Relaxed structures: AcCN2F

In AcCN2F, one C atom in 6 was replaced by B, Ge or Sb. All runs used one cell of 30 atoms, in which the atoms and the lattice relaxed.

B substituting for C in AcCN2F (P21/m), 1 in 6, spin-polarized, relaxed in HSE06:
30
Lattice="5.5106 -4.1237 -0.0059 -3.873 -0.0108 -6.4893 5.5186 8.2575 0.0109" pbc="T T T"
N 0.6 -3.044 -5.796
N 0.631 1.025 -5.777
N 0.612 5.108 -5.773
C -0.498 1.03 -5.296
C 5.008 0.993 -5.275
C 4.996 5.194 -5.294
N -1.595 1.031 -4.76
N 3.902 5.177 -4.752
N 3.922 1.005 -4.71
Ac 2.158 -1.038 -4.624
Ac 2.202 3.086 -4.56
Ac 2.156 7.23 -4.567
F 5.518 -1.057 -3.395
F -0.034 -1.038 -3.411
F 5.476 3.12 -3.408
F 1.721 0.979 -3.088
F 1.671 5.165 -3.109
F 7.198 5.191 -3.106
Ac 4.999 -3.122 -1.928
Ac 4.988 1.041 -1.928
Ac 4.977 5.175 -1.902
N 3.236 3.097 -1.779
N 8.733 3.102 -1.786
N 3.363 -1.041 -1.601
C 2.154 3.101 -1.213
C 7.652 3.1 -1.217
B 2.122 -1.05 -1.104
N 6.548 -1.017 -0.714
N 6.537 3.097 -0.706
N 6.39 7.203 -0.685

B substituting for C in AcCN2F (P21/m), 1 in 6, spin-polarized, relaxed in PBEsol:
30
Lattice="5.4312 -4.1096 -0.0891 -3.7191 -0.0116 -6.325 5.44 8.231 -0.0723" pbc="T T T"
N 6.12 5.186 -5.796
N 0.701 1.021 -5.698
N 0.703 5.097 -5.698
C 5.01 0.991 -5.279
C 4.992 5.179 -5.299
C -0.424 1.023 -5.189
N 3.921 0.998 -4.703
N 3.894 5.171 -4.741
N -1.515 1.022 -4.615
Ac 2.219 -1.036 -4.48
Ac 2.251 3.079 -4.5
Ac 2.179 7.205 -4.514
F 5.378 3.092 -3.475
F -0.01 -1.031 -3.382
F 0.081 3.071 -3.376
F 7.117 5.128 -3.141
F 1.758 1.022 -3.035
F 1.727 5.152 -3.035
Ac 4.963 -3.09 -1.976
Ac 4.935 1.003 -1.981
Ac 4.94 5.166 -1.955
N 8.662 3.103 -1.866
N 3.315 -1.055 -1.832
N 3.242 3.087 -1.767
C 7.572 3.095 -1.293
B 2.141 -1.05 -1.188
C 2.156 3.091 -1.185
N 6.465 -1.015 -0.759
N 6.447 3.087 -0.783
N 6.348 7.196 -0.736

B substituting for C in AcCN2F (P21/m), 1 in 6, spin-polarized, relaxed in r2SCAN:
30
Lattice="5.471 -4.152 -0.0724 -3.7723 -0.0183 -6.4095 5.4833 8.3202 -0.0445" pbc="T T T"
N 0.648 -3.061 -5.791
N 0.681 1.02 -5.751
N 0.672 5.148 -5.745
C 5.025 0.997 -5.311
C 5.011 5.248 -5.33
C -0.441 1.022 -5.249
N 3.923 5.238 -4.768
N -1.53 1.021 -4.684
N 3.94 1.004 -4.736
Ac 2.221 -1.052 -4.562
Ac 2.255 3.11 -4.545
Ac 2.173 7.282 -4.547
F 5.414 3.128 -3.482
F 0.008 -1.044 -3.385
F 0.061 3.097 -3.4
F 7.159 5.193 -3.161
F 1.766 1.013 -3.071
F 1.722 5.206 -3.072
Ac 4.991 -3.128 -1.994
Ac 4.968 1.031 -1.977
Ac 4.954 5.211 -1.951
N 8.706 3.139 -1.869
N 3.341 -1.062 -1.757
N 3.242 3.116 -1.777
C 7.625 3.135 -1.287
B 2.15 -1.074 -1.163
C 2.16 3.12 -1.199
N 6.513 -1.028 -0.759
N 6.51 3.128 -0.771
N 6.395 7.242 -0.727

Ge substituting for C in AcCN2F (P21/m), 1 in 6, relaxed in HSE06:
30
Lattice="5.6271 -4.1301 -0.026 -3.9146 0.0104 -6.4602 5.6242 8.2567 -0.0445" pbc="T T T"
N 0.572 -2.963 -5.772
N 0.634 0.999 -5.801
N 0.609 5.085 -5.76
C -0.483 1.006 -5.291
C 5.117 0.977 -5.293
C 5.09 5.261 -5.293
N -1.578 1 -4.739
N 4.025 1.007 -4.737
N 4.002 5.236 -4.726
Ac 2.266 -1.032 -4.62
Ac 2.311 3.099 -4.582
Ac 7.782 3.127 -4.527
F 0.039 -1.032 -3.363
F 0.178 3.088 -3.444
F 5.561 3.123 -3.434
F 1.747 0.965 -3.089
F 1.767 5.191 -3.09
F 7.283 5.217 -3.081
Ac 5.132 -3.103 -1.987
N 3.617 -1.032 -2.048
Ac 5.166 1.026 -1.987
Ac 4.982 5.185 -1.938
N 3.31 3.056 -1.818
N 8.901 3.152 -1.827
C 7.817 3.146 -1.257
C 2.23 3.063 -1.242
Ge 2.235 -1.071 -1.12
N 6.745 -1.056 -0.753
N 6.7 3.133 -0.752
N 6.293 7.202 -0.589

Ge substituting for C in AcCN2F (P21/m), 1 in 6, relaxed in PBEsol:
30
Lattice="5.567 -4.1053 -0.0802 -3.8101 0.0097 -6.3415 5.5665 8.2101 -0.0985" pbc="T T T"
N 0.618 -2.95 -5.725
N 0.678 0.99 -5.747
N 0.676 5.068 -5.691
C 5.111 0.976 -5.281
C 5.074 5.231 -5.285
C -0.444 1 -5.223
N 4.01 0.998 -4.721
N 3.986 5.208 -4.697
Ac 2.275 -1.027 -4.573
N -1.539 0.996 -4.648
Ac 2.329 3.082 -4.539
Ac 7.735 3.109 -4.534
F 5.504 3.1 -3.482
F 0.057 -1.025 -3.351
F 0.192 3.077 -3.43
F 1.776 0.975 -3.059
F 7.234 5.181 -3.096
F 1.811 5.158 -3.027
N 3.615 -1.027 -2.083
Ac 5.14 1.024 -2.018
Ac 4.953 5.153 -1.971
Ac -0.452 1.018 -1.941
N 8.85 3.145 -1.885
N 3.317 3.032 -1.82
C 7.758 3.14 -1.31
C 2.23 3.041 -1.237
Ge 2.254 -1.08 -1.101
N 6.673 -1.051 -0.803
N 6.628 3.127 -0.807
N 6.235 7.156 -0.638

Ge substituting for C in AcCN2F (P21/m), 1 in 6, relaxed in r2SCAN:
30
Lattice="5.6036 -4.1452 -0.0631 -3.8562 0.0095 -6.4332 5.6012 8.2875 -0.08" pbc="T T T"
N 6.199 5.306 -5.867
N 0.654 1.002 -5.812
N 0.648 5.111 -5.759
C -0.46 1.014 -5.284
C 5.127 0.98 -5.33
C 5.096 5.275 -5.327
N 4.033 1.004 -4.77
N -1.548 1.011 -4.708
N 4.013 5.253 -4.741
Ac 2.277 -1.039 -4.627
Ac 2.334 3.109 -4.591
Ac 7.773 3.138 -4.57
F 0.191 3.109 -3.454
F 5.534 3.124 -3.49
F 0.048 -1.035 -3.375
F 1.769 0.984 -3.111
F 1.809 5.208 -3.074
F 7.263 5.224 -3.133
N 3.616 -1.037 -2.085
Ac -0.469 1.032 -1.966
Ac 5.165 1.031 -2.024
Ac 4.971 5.201 -1.978
N 8.885 3.175 -1.878
N 3.317 3.058 -1.83
C 7.8 3.168 -1.303
C 2.237 3.068 -1.246
Ge 2.259 -1.081 -1.111
N 6.725 -1.064 -0.792
N 6.677 3.153 -0.798
N 6.285 7.227 -0.625

Sb substituting for C in AcCN2F (P21/m), 1 in 6, spin-polarized, relaxed in HSE06:
30
Lattice="5.6123 -4.1566 -0.0762 -3.8445 0.0125 -6.4521 5.6136 8.3153 -0.1014" pbc="T T T"
N 0.611 1.037 -5.889
N 6.155 5.293 -5.946
N 0.649 5.138 -5.804
C 5.146 0.984 -5.376
C -0.463 1.083 -5.291
C 5.094 5.234 -5.334
N 4.061 1.001 -4.806
N -1.525 1.069 -4.679
N 4.036 5.224 -4.716
Ac 2.299 -1.044 -4.586
Ac 2.364 3.117 -4.631
Ac 7.733 3.138 -4.62
F 0.26 3.136 -3.476
F 5.541 3.109 -3.505
F 0.049 -1.031 -3.413
F 7.228 5.2 -3.259
F 1.771 1.012 -3.206
F 1.787 5.247 -3.133
N 3.591 -1.051 -2.237
Ac 5.187 1.024 -2.087
Ac -0.424 1.022 -2.019
N 8.896 3.193 -1.965
Ac 5.007 5.242 -1.994
N 3.304 3.087 -1.868
C 7.829 3.192 -1.363
C 2.235 3.08 -1.267
N 6.746 -1.083 -0.801
N 6.726 3.183 -0.826
Sb 2.561 -1.061 -0.658
N 6.272 7.265 -0.715

Sb substituting for C in AcCN2F (P21/m), 1 in 6, spin-polarized, relaxed in PBEsol:
30
Lattice="5.5558 -4.1265 -0.1207 -3.7536 0.0117 -6.3458 5.5587 8.2569 -0.145" pbc="T T T"
N 6.153 5.231 -5.936
N 0.661 1.053 -5.822
N 0.705 5.103 -5.739
C 5.132 0.971 -5.358
C 5.08 5.182 -5.319
C -0.427 1.093 -5.225
N 4.038 0.984 -4.785
N 4.015 5.187 -4.695
N -1.498 1.068 -4.611
Ac 2.375 3.091 -4.588
Ac 7.692 3.115 -4.628
Ac 2.29 -1.035 -4.549
F 0.274 3.116 -3.456
F 5.489 3.083 -3.545
F 0.047 -1.022 -3.411
F 7.181 5.165 -3.262
F 1.793 1.006 -3.157
F 1.824 5.205 -3.077
N 3.59 -1.045 -2.257
Ac 5.159 1.018 -2.108
Ac -0.397 1.011 -1.989
N 8.844 3.179 -2.014
Ac 4.98 5.204 -2.014
N 3.308 3.058 -1.868
C 7.769 3.178 -1.406
C 2.231 3.057 -1.26
N 6.654 3.168 -0.869
N 6.674 -1.069 -0.839
N 6.208 7.208 -0.762
Sb 2.572 -1.048 -0.646

Sb substituting for C in AcCN2F (P21/m), 1 in 6, spin-polarized, relaxed in r2SCAN:
30
Lattice="5.6006 -4.1671 -0.0995 -3.8092 0.0129 -6.4382 5.6001 8.3336 -0.1243" pbc="T T T"
N 6.181 5.272 -5.965
N 0.644 1.069 -5.878
N 0.674 5.15 -5.804
C 5.153 0.98 -5.4
C 5.11 5.226 -5.359
C -0.44 1.107 -5.287
N 4.065 0.993 -4.827
N -1.508 1.084 -4.678
Ac 7.733 3.147 -4.655
N 4.046 5.232 -4.744
Ac 2.295 -1.047 -4.602
Ac 2.379 3.119 -4.64
F 0.272 3.148 -3.478
F 5.524 3.11 -3.545
F 0.038 -1.032 -3.437
F 7.22 5.214 -3.278
F 1.789 1.013 -3.2
F 1.823 5.257 -3.123
N 3.594 -1.054 -2.262
Ac 5.193 1.027 -2.108
Ac -0.413 1.024 -2.021
N 8.887 3.211 -2.002
Ac 4.993 5.25 -2.022
N 3.309 3.084 -1.873
C 7.818 3.205 -1.395
C 2.238 3.084 -1.268
N 6.709 3.191 -0.859
N 6.731 -1.082 -0.826
N 6.252 7.274 -0.75
Sb 2.563 -1.064 -0.671
